Relaxed structures: In3Se

In In3Se, a fraction x of the In atoms was replaced by Y. Every composition used one cell of 12 atoms with 9 of these sites, and the atoms and the lattice relaxed.

In3Se (C2/m), relaxed in r2SCAN (VASP):
{"group": "C2/m", "cell": {"a": 6.879, "b": 3.983, "c": 8.127, "beta": 106.54}, "sites": [["In", "2a", 0, 0, 0], ["In", "4i", 0.2438, 0, 0.7326], ["Se", "2d", 0, 0.5, 0.5]]}

In3Se (C2/m), relaxed in PBEsol (VASP):
{"group": "C2/m", "cell": {"a": 6.772, "b": 3.918, "c": 8.111, "beta": 106.28}, "sites": [["In", "2a", 0, 0, 0], ["In", "4i", 0.2438, 0, 0.732], ["Se", "2d", 0, 0.5, 0.5]]}

Y4In5Se3 (C2/m), relaxed in PBEsol (VASP):
{"group": "C2/m", "cell": {"a": 14.135, "b": 4.859, "c": 9.501, "beta": 117.68}, "sites": [["In", "2a", 0, 0, 0], ["In", "4i", 0.0671, 0.5, 0.2124], ["In", "4i", 0.1837, 0.5, 0.9923], ["Se", "2d", 0, 0.5, 0.5], ["Se", "4i", 0.171, 0, 0.5389], ["Y", "4i", 0.0525, 0, 0.7074], ["Y", "4i", 0.2418, 0, 0.3035]]}

Y7In2Se3 (C2/m), unstable to distortion according to a learned potential, relaxed in PBEsol (VASP):
{"group": "C2/m", "cell": {"a": 6.571, "b": 11.367, "c": 8.686, "beta": 104.51}, "sites": [["In", "4g", 0, 0.3253, 0], ["Se", "2d", 0, 0.5, 0.5], ["Se", "4h", 0, 0.1589, 0.5], ["Y", "2a", 0, 0, 0], ["Y", "4i", 0.2404, 0.5, 0.2815], ["Y", "8j", 0.2263, 0.3254, 0.7056]]}

Y3Se (C2/m), relaxed in r2SCAN (VASP):
{"group": "C2/m", "cell": {"a": 6.599, "b": 3.811, "c": 9.793, "beta": 103.01}, "sites": [["Se", "2d", 0, 0.5, 0.5], ["Y", "2a", 0, 0, 0], ["Y", "4i", 0.2313, 0, 0.6932]]}

Y3Se (started in C2/m), relaxed in PBEsol (VASP):
{"group": "R-3m", "cell": {"a": 3.727, "c": 28.246}, "sites": [["Se", "3b", 0, 0, 0.5], ["Y", "3a", 0, 0, 0], ["Y", "6c", 0, 0, 0.2316]]}
